Relaxed structures: TaMoSe4

A uniaxial stress strained a sheet of TaMoSe4 in its plane, at right angles to a shortest lattice vector. Positive strain is tensile. The atoms and the rest of the lattice relaxed, so that the only stress is the imposed one.

A sheet of TaMoSe4, relaxed in LDA (GPAW):
6
Lattice="5.7649 0 0 0 3.3228 0 0 0 16.367" pbc="T T F"
Se 3.866 0 6.527
Se 0.935 1.661 6.535
Mo 0.006 0 8.183
Ta 2.882 1.661 8.183
Se 3.866 0 9.84
Se 0.935 1.661 9.832

A sheet of TaMoSe4, -2% uniaxial strain in its plane, at right angles to a shortest lattice vector, relaxed in r2SCAN (VASP):
6
Lattice="5.7925 0 0 0 3.4254 0 0 0 16.367" pbc="T T F"
Se 3.872 0 6.507
Se 0.943 1.713 6.546
Mo 5.775 0 8.183
Ta 2.938 1.713 8.183
Se 0.943 1.713 9.82
Se 3.872 0 9.859

A sheet of TaMoSe4, -2% uniaxial strain in its plane, at right angles to a shortest lattice vector, relaxed in PBEsol (Quantum ESPRESSO):
6
Lattice="5.6927 0 0 0 3.3672 0 0 0 16.367" pbc="T T F"
Se 3.811 0 6.503
Se 0.922 1.684 6.521
Mo 0.003 0 8.183
Ta 2.866 1.684 8.183
Se 0.922 1.684 9.846
Se 3.811 0 9.864

A sheet of TaMoSe4, -2% uniaxial strain in its plane, at right angles to a shortest lattice vector, relaxed in LDA (GPAW):
6
Lattice="5.6485 0 0 0 3.3382 0 0 0 16.367" pbc="T T F"
Se 3.784 0 6.519
Se 0.913 1.669 6.52
Mo 0.018 0 8.183
Ta 2.826 1.669 8.183
Se 3.784 0 9.847
Se 0.913 1.669 9.847

A sheet of TaMoSe4, -1% uniaxial strain in its plane, at right angles to a shortest lattice vector, relaxed in r2SCAN (VASP):
6
Lattice="5.8516 0 0 0 3.4167 0 0 0 16.367" pbc="T T F"
Se 3.914 0 6.516
Se 0.954 1.708 6.547
Mo 5.839 0 8.183
Ta 2.955 1.708 8.183
Se 0.954 1.708 9.82
Se 3.914 0 9.85

A sheet of TaMoSe4, -1% uniaxial strain in its plane, at right angles to a shortest lattice vector, relaxed in PBEsol (Quantum ESPRESSO):
6
Lattice="5.7508 0 0 0 3.3567 0 0 0 16.367" pbc="T T F"
Se 3.857 0 6.522
Se 0.93 1.678 6.51
Mo 0.025 0 8.183
Ta 2.861 1.678 8.183
Se 3.857 0 9.844
Se 0.93 1.678 9.857

A sheet of TaMoSe4, -1% uniaxial strain in its plane, at right angles to a shortest lattice vector, relaxed in LDA (GPAW):
6
Lattice="5.7062 0 0 0 3.3302 0 0 0 16.367" pbc="T T F"
Se 3.826 0 6.527
Se 0.923 1.665 6.522
Mo 0.02 0 8.183
Ta 2.845 1.665 8.183
Se 3.826 0 9.84
Se 0.923 1.665 9.844

A sheet of TaMoSe4, +1% uniaxial strain in its plane, at right angles to a shortest lattice vector, relaxed in r2SCAN (VASP):
6
Lattice="5.9698 0 0 0 3.3984 0 0 0 16.367" pbc="T T F"
Se 3.998 0 6.524
Se 0.976 1.699 6.556
Mo 5.951 0 8.183
Ta 3.006 1.699 8.183
Se 3.998 0 9.843
Se 0.976 1.699 9.81

A sheet of TaMoSe4, +1% uniaxial strain in its plane, at right angles to a shortest lattice vector, relaxed in PBEsol (Quantum ESPRESSO):
6
Lattice="5.867 0 0 0 3.3438 0 0 0 16.367" pbc="T T F"
Se 3.934 0 6.519
Se 0.955 1.672 6.537
Mo 5.861 0 8.183
Ta 2.939 1.672 8.183
Se 3.934 0 9.848
Se 0.955 1.672 9.829

A sheet of TaMoSe4, +1% uniaxial strain in its plane, at right angles to a shortest lattice vector, relaxed in LDA (GPAW):
6
Lattice="5.8215 0 0 0 3.3175 0 0 0 16.367" pbc="T T F"
Se 3.905 0 6.527
Se 0.947 1.659 6.547
Mo 5.816 0 8.183
Ta 2.916 1.659 8.183
Se 3.905 0 9.84
Se 0.947 1.659 9.82

A sheet of TaMoSe4, +2% uniaxial strain in its plane, at right angles to a shortest lattice vector, relaxed in r2SCAN (VASP):
6
Lattice="6.0289 0 0 0 3.3914 0 0 0 16.367" pbc="T T F"
Se 4.038 0 6.53
Se 0.987 1.696 6.562
Mo 6.009 0 8.183
Ta 3.031 1.696 8.183
Se 4.038 0 9.837
Se 0.987 1.696 9.805

A sheet of TaMoSe4, +2% uniaxial strain in its plane, at right angles to a shortest lattice vector, relaxed in PBEsol (Quantum ESPRESSO):
6
Lattice="5.925 0 0 0 3.3368 0 0 0 16.367" pbc="T T F"
Se 3.975 0 6.521
Se 0.966 1.668 6.545
Mo 5.913 0 8.183
Ta 2.968 1.668 8.183
Se 3.975 0 9.845
Se 0.966 1.668 9.821

A sheet of TaMoSe4, +2% uniaxial strain in its plane, at right angles to a shortest lattice vector, relaxed in LDA (GPAW):
6
Lattice="5.8791 0 0 0 3.3104 0 0 0 16.367" pbc="T T F"
Se 3.945 0 6.532
Se 0.958 1.655 6.553
Mo 5.869 0 8.183
Ta 2.942 1.655 8.183
Se 3.945 0 9.835
Se 0.958 1.655 9.814

A sheet of TaMoSe4, +2% uniaxial strain in its plane, at right angles to a shortest lattice vector, other dimensions held, relaxed in r2SCAN (VASP):
6
Lattice="6.0289 0 0 0 3.4076 0 0 0 16.367" pbc="T T F"
Se 4.038 0 6.532
Se 0.987 1.704 6.564
Mo 6.01 0 8.183
Ta 3.033 1.704 8.183
Se 4.038 0 9.834
Se 0.987 1.704 9.802

A sheet of TaMoSe4, +2% uniaxial strain in its plane, at right angles to a shortest lattice vector, other dimensions held, relaxed in PBEsol (Quantum ESPRESSO):
6
Lattice="5.925 0 0 0 3.3505 0 0 0 16.367" pbc="T T F"
Se 3.974 0 6.525
Se 0.966 1.675 6.548
Mo 5.914 0 8.183
Ta 2.969 1.675 8.183
Se 3.974 0 9.842
Se 0.966 1.675 9.819

A sheet of TaMoSe4, +2% uniaxial strain in its plane, at right angles to a shortest lattice vector, other dimensions held, relaxed in LDA (GPAW):
6
Lattice="5.8791 0 0 0 3.3237 0 0 0 16.367" pbc="T T F"
Se 3.944 0 6.534
Se 0.958 1.662 6.555
Mo 5.87 0 8.183
Ta 2.943 1.662 8.183
Se 3.944 0 9.833
Se 0.958 1.662 9.811
